Hexagonal CoPtNi from first principles

The starting structure is a calculated one from the Alexandria database (agm003159332).

Method
The geometry is from PBEsol (VASP, 450 eV cutoff) under symmetry constraints. Single-point runs followed with v2-sregTM (VASP). Values from the machine-learned potential MACE-MPA-0 follow a separate relaxation.

Computing times, on virtual CPUs of a shared AMD EPYC server
Method | k-points | One run
PBEsol (VASP) | 12×12×16 | not given
v2-sregTM (VASP) | 12×12×16 | not given
r2SCAN (Quantum ESPRESSO) | 12×12×16 | 11 min on 12 CPUs
RPA@PBEsol (VASP) | n/a | not given
MACE-MPA-0 | n/a | under 1 s on 1 CPU
PBEsol+DMFT (w2dynamics) | 18×14×14 | not given
One run is the wall time to compute the 3-atom cell from scratch, at fixed geometry with those k-points, plus any analysis of its bands, orbitals and charges, which differs between methods. The RPA's time for a cell covers about twenty starts of its program, on the primitive cell and several k-meshes, which count as one run. DMFT's k-points and times are for primitive cells, which can have fewer atoms, and one run covers its bands and all the iterations of its loop.

The anisotropy is the energy with the spins across an axis, as a mean over such directions, less that with them along it. Here that axis is the crystal's main axis of symmetry. It is the spin-orbit part alone, with no dipolar or shape energy, for a perfectly ordered crystal at 0 K, from the magnetic force theorem on a finer k-mesh than the one listed (in the first method, 18×18×25). In tests on 17 metals, PBEsol gave the measured sign for 16, but came within a factor of two for only 10. v2-sregTM is a simplified and regularised form of Tao and Mo's meta-GGA. Bulk CoPtNi was computed with parallel spins. At its relaxed geometry under PBEsol, the lower of two antiparallel starts ends about 90 meV per magnetic atom higher, and no other order was tried.

Properties
Formation energy (eV/atom): PBEsol gives 0.006, MACE-MPA-0 gives −0.006
Spin moment per atom (μB): PBEsol gives 0.99, v2-sregTM gives 1.01
Volume per atom (Å³): PBEsol gives 12.20, MACE-MPA-0 gives 12.76
Magnetocrystalline anisotropy (positive for an easy axis), in meV/atom: PBEsol gives −1.703

It has no band gap in PBEsol, and the states at the Fermi level are mainly Co d and Ni d. In GPAW, PBEsol gives a magnetocrystalline anisotropy (positive for an easy axis) of −1.503 meV/atom. Dynamical mean-field theory (PBEsol+DMFT in w2dynamics; U = 7.3 eV and J = 0.88 eV on Co d; U = 8.5 eV and J = 0.93 eV on Ni d) describes the paramagnet at 600 K. Such results depend on U and J. The paramagnet is a metal whose quasiparticles are damped, so its mass enhancement is rough. It has a mass enhancement of 2.8 and unscreened d moments of up to 1.4 μB.

Stability
At 0 K, MACE-MPA-0 finds no imaginary vibration in a supercell of 48 atoms. The RPA's numerical error is about 5 meV per atom in a crystal with a clear gap and 15 in one without (40 in a magnetic metal), or at times three times that, so it doesn't resolve smaller differences. Its formation energies count from magnetic elements whose own energies can be 0.1 to 0.2 eV per atom off. In RPA@PBEsol (VASP), at the PBEsol geometry and so with some strain energy, this crystal's formation energy from the elements is −0.066 eV/atom.

Structure
Hexagonal, P-6m2 (No. 187), with a = 4.043 Å, c = 2.586 Å
Co 1a (0, 0, 0)
Ni 1c (1/3, 2/3, 0)
Pt 1f (2/3, 1/3, 1/2)